Relaxed structures: Rb2PdF2Br2

In Rb2PdF2Br2, a fraction x of the Br atoms was replaced by I. Every composition used one cell of 7 atoms with 2 of these sites, and the atoms and the lattice relaxed.

Rb2PdF2Br2 (Pmm2), relaxed in r2SCAN+D3(BJ):
{"group": "Pmm2", "cell": {"a": 3.951, "b": 6.929, "c": 6.867}, "sites": [["Br", "2h", 0.5, 0.2485, 0.692], ["F", "2h", 0.5, 0.2064, 0.2385], ["Pd", "1c", 0.5, 0, 0.451], ["Rb", "1a", 0, 0, 0.0202], ["Rb", "1b", 0, 0.5, 0.351]]}

Rb2PdF2IBr (Pm), relaxed in PBEsol:
{"group": "Pm", "cell": {"a": 6.966, "b": 4.069, "c": 7.025, "beta": 96.97}, "sites": [["Br", "1b", 0.7673, 0.5, 0.6609], ["F", "1b", 0.2001, 0.5, 0.2522], ["F", "1b", 0.7868, 0.5, 0.2223], ["I", "1b", 0.2716, 0.5, 0.7265], ["Pd", "1b", 0.0055, 0.5, 0.4479], ["Rb", "1a", 0.4953, 0, 0.3438], ["Rb", "1a", 0.9734, 0, 0.0295]]}

Rb2PdF2IBr (Pm), relaxed in r2SCAN+D3(BJ):
{"group": "Pm", "cell": {"a": 6.922, "b": 4.078, "c": 6.956, "beta": 104.56}, "sites": [["Br", "1b", 0.7639, 0.5, 0.6453], ["F", "1b", 0.2001, 0.5, 0.2764], ["F", "1b", 0.7773, 0.5, 0.2061], ["I", "1b", 0.2963, 0.5, 0.7753], ["Pd", "1b", 0.0099, 0.5, 0.4596], ["Rb", "1a", 0.4939, 0, 0.2881], ["Rb", "1a", 0.9586, 0, 0.0323]]}
